Relaxed structures: LaSb5O12

In LaSb5O12, one Sb atom in 10 (6-fold site) was replaced by Pb or Bi. All runs used one cell of 36 atoms, in which the atoms and the lattice relaxed.

LaSb5O12 (R-3m), relaxed in r2SCAN:
{"group": "R-3m", "cell": {"a": 7.307, "c": 16.551}, "sites": [["La", "3a", 0, 0, 0], ["O", "18h", 0.07, 0.535, 0.3834], ["O", "18h", 0.0838, 0.5419, 0.8005], ["Sb", "6c", 0, 0, 0.3476], ["Sb", "9d", 0, 0.5, 0.5]]}

LaSb5O12 (R-3m), relaxed in r2SCAN+rVV10:
{"group": "R-3m", "cell": {"a": 7.283, "c": 16.405}, "sites": [["La", "3a", 0, 0, 0], ["O", "18h", 0.0702, 0.5351, 0.3825], ["O", "18h", 0.0828, 0.5414, 0.8002], ["Sb", "6c", 0, 0, 0.3496], ["Sb", "9d", 0, 0.5, 0.5]]}

Pb substituting for Sb (6-fold site) in LaSb5O12 (R-3m), 1 in 10, spin-polarized, relaxed in r2SCAN:
{"group": "C2/m", "cell": {"a": 12.795, "b": 7.32, "c": 11.798, "beta": 109.96}, "sites": [["La", "4i", 0.2495, 0, 0.249], ["O", "4i", 0.0195, 0.5, 0.6732], ["O", "4i", 0.0319, 0, 0.1932], ["O", "4i", 0.1939, 0, 0.4506], ["O", "4i", 0.1943, 0.5, 0.9516], ["O", "8j", 0.1197, 0.3125, 0.5481], ["O", "8j", 0.13, 0.1972, 0.0616], ["O", "8j", 0.1671, 0.1983, 0.8247], ["O", "8j", 0.1793, 0.3052, 0.3267], ["Pb", "2a", 0, 0, 0], ["Sb", "2d", 0, 0.5, 0.5], ["Sb", "4e", 0.25, 0.25, 0], ["Sb", "4f", 0.25, 0.25, 0.5], ["Sb", "4i", 0.0778, 0, 0.7282], ["Sb", "4i", 0.0809, 0.5, 0.2312]]}

Pb substituting for Sb (6-fold site) in LaSb5O12 (R-3m), 1 in 10, spin-polarized, relaxed in PBEsol:
{"group": "C2/m", "cell": {"a": 12.78, "b": 7.317, "c": 11.745, "beta": 109.74}, "sites": [["La", "4i", 0.2498, 0, 0.2492], ["O", "4i", 0.0201, 0.5, 0.675], ["O", "4i", 0.0328, 0, 0.1938], ["O", "4i", 0.1922, 0, 0.4483], ["O", "4i", 0.1926, 0.5, 0.9489], ["O", "8j", 0.1199, 0.3113, 0.5507], ["O", "8j", 0.13, 0.1988, 0.0645], ["O", "8j", 0.1672, 0.1998, 0.8239], ["O", "8j", 0.1801, 0.304, 0.3252], ["Pb", "2a", 0, 0, 0], ["Sb", "2d", 0, 0.5, 0.5], ["Sb", "4e", 0.25, 0.25, 0], ["Sb", "4f", 0.25, 0.25, 0.5], ["Sb", "4i", 0.0775, 0, 0.726], ["Sb", "4i", 0.0817, 0.5, 0.2294]]}

Pb substituting for Sb (6-fold site) in LaSb5O12 (R-3m), 1 in 10, spin-polarized, relaxed in r2SCAN+rVV10:
{"group": "C2/m", "cell": {"a": 12.743, "b": 7.296, "c": 11.706, "beta": 110.06}, "sites": [["La", "4i", 0.25, 0.5, 0.7508], ["O", "4i", 0.02, 0.5, 0.6745], ["O", "4i", 0.0324, 0, 0.1945], ["O", "4i", 0.1931, 0, 0.4504], ["O", "4i", 0.1937, 0.5, 0.951], ["O", "8j", 0.1195, 0.3117, 0.5486], ["O", "8j", 0.1296, 0.1985, 0.0619], ["O", "8j", 0.1666, 0.1982, 0.8235], ["O", "8j", 0.1789, 0.3054, 0.3255], ["Pb", "2a", 0, 0, 0], ["Sb", "2d", 0, 0.5, 0.5], ["Sb", "4e", 0.25, 0.25, 0], ["Sb", "4f", 0.25, 0.25, 0.5], ["Sb", "4i", 0.0768, 0, 0.7253], ["Sb", "4i", 0.0799, 0.5, 0.2282]]}

Bi substituting for Sb (6-fold site) in LaSb5O12 (R-3m), 1 in 10, relaxed in r2SCAN:
{"group": "C2/m", "cell": {"a": 12.786, "b": 7.32, "c": 11.83, "beta": 110.47}, "sites": [["Bi", "2a", 0, 0, 0], ["La", "4i", 0.2475, 0.5, 0.7482], ["O", "4i", 0.0214, 0.5, 0.6738], ["O", "4i", 0.0274, 0, 0.1853], ["O", "4i", 0.1934, 0, 0.4505], ["O", "4i", 0.1951, 0.5, 0.9513], ["O", "8j", 0.1205, 0.3137, 0.5483], ["O", "8j", 0.1262, 0.1957, 0.0572], ["O", "8j", 0.1702, 0.198, 0.826], ["O", "8j", 0.1774, 0.3041, 0.3261], ["Sb", "2d", 0, 0.5, 0.5], ["Sb", "4e", 0.25, 0.25, 0], ["Sb", "4f", 0.25, 0.25, 0.5], ["Sb", "4i", 0.078, 0, 0.7266], ["Sb", "4i", 0.0789, 0.5, 0.2312]]}

Bi substituting for Sb (6-fold site) in LaSb5O12 (R-3m), 1 in 10, relaxed in PBEsol:
{"group": "C2/m", "cell": {"a": 12.779, "b": 7.319, "c": 11.774, "beta": 110.38}, "sites": [["Bi", "2a", 0, 0, 0], ["La", "4i", 0.2474, 0.5, 0.7482], ["O", "4i", 0.0223, 0.5, 0.6755], ["O", "4i", 0.0286, 0, 0.187], ["O", "4i", 0.1917, 0, 0.448], ["O", "4i", 0.1933, 0.5, 0.9487], ["O", "8j", 0.1207, 0.3121, 0.5509], ["O", "8j", 0.1265, 0.1972, 0.06], ["O", "8j", 0.1701, 0.1994, 0.8245], ["O", "8j", 0.1779, 0.3029, 0.3245], ["Sb", "2d", 0, 0.5, 0.5], ["Sb", "4e", 0.25, 0.25, 0], ["Sb", "4f", 0.25, 0.25, 0.5], ["Sb", "4i", 0.0778, 0, 0.7245], ["Sb", "4i", 0.079, 0.5, 0.229]]}

Bi substituting for Sb (6-fold site) in LaSb5O12 (R-3m), 1 in 10, relaxed in r2SCAN+rVV10:
{"group": "C2/m", "cell": {"a": 12.74, "b": 7.296, "c": 11.736, "beta": 110.59}, "sites": [["Bi", "2a", 0, 0, 0], ["La", "4i", 0.2475, 0.5, 0.7482], ["O", "4i", 0.0218, 0.5, 0.675], ["O", "4i", 0.0279, 0, 0.1866], ["O", "4i", 0.1927, 0, 0.4501], ["O", "4i", 0.1945, 0.5, 0.9507], ["O", "8j", 0.1203, 0.3129, 0.5486], ["O", "8j", 0.1259, 0.1967, 0.0576], ["O", "8j", 0.1696, 0.1979, 0.8248], ["O", "8j", 0.177, 0.3043, 0.3248], ["Sb", "2d", 0, 0.5, 0.5], ["Sb", "4e", 0.25, 0.25, 0], ["Sb", "4f", 0.25, 0.25, 0.5], ["Sb", "4i", 0.077, 0, 0.7236], ["Sb", "4i", 0.0779, 0.5, 0.2281]]}
